Relaxed structures: C3H12AlN

Hydrostatic pressure was applied to C3H12AlN. The atoms and the lattice relaxed at each pressure.

C3H12AlN (R3m), relaxed in r2SCAN+D3(BJ)-ATM (our DFT code):
{"group": "R3m", "cell": {"a": 9.172, "c": 6.537}, "sites": [["Al", "3a", 0, 0, 0.8136], ["C", "9b", 0.0876, 0.1753, 0.1957], ["H", "9b", 0.0879, 0.1758, 0.3628], ["H", "9b", 0.1964, 0.0982, 0.7576], ["H", "18c", 0.0231, 0.2403, 0.141], ["N", "3a", 0, 0, 0.1188]]}

C3H12AlN (R3m), relaxed in optB88-vdW (SIESTA):
{"group": "R3m", "cell": {"a": 9.028, "c": 6.64}, "sites": [["Al", "3a", 0, 0, 0.8134], ["C", "9b", 0.09, 0.1801, 0.195], ["H", "9b", 0.0898, 0.1795, 0.3646], ["H", "9b", 0.2022, 0.1011, 0.7596], ["H", "18c", 0.0222, 0.2482, 0.1399], ["N", "3a", 0, 0, 0.1166]]}

C3H12AlN (R3m), at 1 GPa, relaxed in HSE06+D3 (VASP) (doubtful: two programs disagree under rVV10):
{"group": "R3m", "cell": {"a": 8.93, "c": 6.361}, "sites": [["Al", "3a", 0, 0, 0.8084], ["C", "9b", 0.0896, 0.1792, 0.1973], ["H", "9b", 0.0906, 0.1811, 0.369], ["H", "9b", 0.2007, 0.1003, 0.7514], ["H", "18c", 0.0235, 0.2461, 0.1409], ["N", "3a", 0, 0, 0.12]]}

C3H12AlN (R3m), at 1 GPa, relaxed in rVV10 (our DFT code) (doubtful: two programs disagree under rVV10):
{"group": "R3m", "cell": {"a": 8.895, "c": 6.373}, "sites": [["Al", "3a", 0, 0, 0.8042], ["C", "9b", 0.091, 0.182, 0.1981], ["H", "9b", 0.0912, 0.1824, 0.3706], ["H", "9b", 0.2025, 0.1013, 0.7486], ["H", "18c", 0.024, 0.2495, 0.142], ["N", "3a", 0, 0, 0.1186]]}

C3H12AlN (R3m), at 1 GPa, relaxed in r2SCAN+D3(BJ) (our DFT code) (doubtful: two programs disagree under rVV10):
{"group": "R3m", "cell": {"a": 8.904, "c": 6.33}, "sites": [["Al", "3a", 0, 0, 0.806], ["C", "9b", 0.0901, 0.1801, 0.1978], ["H", "9b", 0.0901, 0.1801, 0.3703], ["H", "9b", 0.2014, 0.1007, 0.749], ["H", "18c", 0.0236, 0.2472, 0.1418], ["N", "3a", 0, 0, 0.1184]]}

C3H12AlN (R3m), at 1 GPa, relaxed in r2SCAN+D3(BJ)-ATM (our DFT code):
{"group": "R3m", "cell": {"a": 8.925, "c": 6.344}, "sites": [["Al", "3a", 0, 0, 0.8065], ["C", "9b", 0.0899, 0.1797, 0.1977], ["H", "9b", 0.0899, 0.1798, 0.3698], ["H", "9b", 0.201, 0.1005, 0.7496], ["H", "18c", 0.0236, 0.2466, 0.1418], ["N", "3a", 0, 0, 0.1184]]}

C3H12AlN (R3m), at 1 GPa, relaxed in optB88-vdW (SIESTA):
{"group": "R3m", "cell": {"a": 8.854, "c": 6.398}, "sites": [["Al", "3a", 0, 0, 0.8046], ["C", "9b", 0.0916, 0.1832, 0.1977], ["H", "9b", 0.091, 0.1821, 0.3735], ["H", "9b", 0.2051, 0.1026, 0.749], ["H", "18c", 0.0226, 0.2528, 0.1409], ["N", "3a", 0, 0, 0.1163]]}

C3H12AlN (R3m), at 2 GPa, relaxed in HSE06+D3 (VASP) (doubtful: two programs disagree under rVV10):
{"group": "R3m", "cell": {"a": 8.779, "c": 6.229}, "sites": [["Al", "3a", 0, 0, 0.8037], ["C", "9b", 0.091, 0.1819, 0.1985], ["H", "9b", 0.0917, 0.1834, 0.3738], ["H", "9b", 0.2036, 0.1018, 0.7463], ["H", "18c", 0.0237, 0.25, 0.1413], ["N", "3a", 0, 0, 0.1197]]}

C3H12AlN (R3m), at 2 GPa, relaxed in rVV10 (our DFT code) (doubtful: two programs disagree under rVV10):
{"group": "R3m", "cell": {"a": 8.762, "c": 6.256}, "sites": [["Al", "3a", 0, 0, 0.8001], ["C", "9b", 0.0922, 0.1843, 0.1992], ["H", "9b", 0.0922, 0.1844, 0.3748], ["H", "9b", 0.2049, 0.1025, 0.7443], ["H", "18c", 0.0241, 0.2529, 0.1422], ["N", "3a", 0, 0, 0.1182]]}

C3H12AlN (R3m), at 2 GPa, relaxed in r2SCAN+D3(BJ) (our DFT code) (doubtful: two programs disagree under rVV10):
{"group": "R3m", "cell": {"a": 8.751, "c": 6.218}, "sites": [["Al", "3a", 0, 0, 0.802], ["C", "9b", 0.0914, 0.1828, 0.1988], ["H", "9b", 0.0912, 0.1824, 0.3743], ["H", "9b", 0.2043, 0.1021, 0.745], ["H", "18c", 0.0238, 0.2512, 0.1421], ["N", "3a", 0, 0, 0.1179]]}

C3H12AlN (R3m), at 2 GPa, relaxed in r2SCAN+D3(BJ)-ATM (our DFT code):
{"group": "R3m", "cell": {"a": 8.77, "c": 6.227}, "sites": [["Al", "3a", 0, 0, 0.8023], ["C", "9b", 0.0912, 0.1825, 0.1988], ["H", "9b", 0.0911, 0.1821, 0.374], ["H", "9b", 0.2039, 0.1019, 0.7452], ["H", "18c", 0.0238, 0.2507, 0.1421], ["N", "3a", 0, 0, 0.118]]}

C3H12AlN (R3m), at 2 GPa, relaxed in optB88-vdW (SIESTA):
{"group": "R3m", "cell": {"a": 8.729, "c": 6.269}, "sites": [["Al", "3a", 0, 0, 0.8], ["C", "9b", 0.0927, 0.1854, 0.1989], ["H", "9b", 0.0918, 0.1836, 0.3781], ["H", "9b", 0.2073, 0.1037, 0.7441], ["H", "18c", 0.0227, 0.2559, 0.1412], ["N", "3a", 0, 0, 0.1158]]}

C3H12AlN (R3m), at 3 GPa, relaxed in HSE06+D3 (VASP):
{"group": "R3m", "cell": {"a": 8.664, "c": 6.128}, "sites": [["Al", "3a", 0, 0, 0.7999], ["C", "9b", 0.092, 0.1839, 0.1995], ["H", "9b", 0.0925, 0.1851, 0.3775], ["H", "9b", 0.2057, 0.1029, 0.7425], ["H", "18c", 0.0238, 0.2529, 0.1415], ["N", "3a", 0, 0, 0.1193]]}

C3H12AlN (R3m), at 3 GPa, relaxed in rVV10 (our DFT code):
{"group": "R3m", "cell": {"a": 8.653, "c": 6.174}, "sites": [["Al", "3a", 0, 0, 0.7972], ["C", "9b", 0.0931, 0.1862, 0.1998], ["H", "9b", 0.0929, 0.1858, 0.3776], ["H", "9b", 0.2069, 0.1035, 0.7419], ["H", "18c", 0.0242, 0.2557, 0.1423], ["N", "3a", 0, 0, 0.1177]]}

C3H12AlN (R3m), at 3 GPa, relaxed in r2SCAN+D3(BJ) (our DFT code):
{"group": "R3m", "cell": {"a": 8.639, "c": 6.128}, "sites": [["Al", "3a", 0, 0, 0.7987], ["C", "9b", 0.0924, 0.1848, 0.1996], ["H", "9b", 0.092, 0.184, 0.3775], ["H", "9b", 0.2063, 0.1032, 0.742], ["H", "18c", 0.0239, 0.254, 0.1422], ["N", "3a", 0, 0, 0.1175]]}

C3H12AlN (R3m), at 3 GPa, relaxed in r2SCAN+D3(BJ)-ATM (our DFT code):
{"group": "R3m", "cell": {"a": 8.654, "c": 6.139}, "sites": [["Al", "3a", 0, 0, 0.7991], ["C", "9b", 0.0923, 0.1846, 0.1995], ["H", "9b", 0.0919, 0.1838, 0.3771], ["H", "9b", 0.206, 0.103, 0.7423], ["H", "18c", 0.0239, 0.2536, 0.1422], ["N", "3a", 0, 0, 0.1176]]}

C3H12AlN (R3m), at 3 GPa, relaxed in optB88-vdW (SIESTA):
{"group": "R3m", "cell": {"a": 8.631, "c": 6.165}, "sites": [["Al", "3a", 0, 0, 0.7963], ["C", "9b", 0.0936, 0.1871, 0.1999], ["H", "9b", 0.0924, 0.1848, 0.382], ["H", "9b", 0.209, 0.1045, 0.7403], ["H", "18c", 0.0228, 0.2584, 0.1414], ["N", "3a", 0, 0, 0.1154]]}
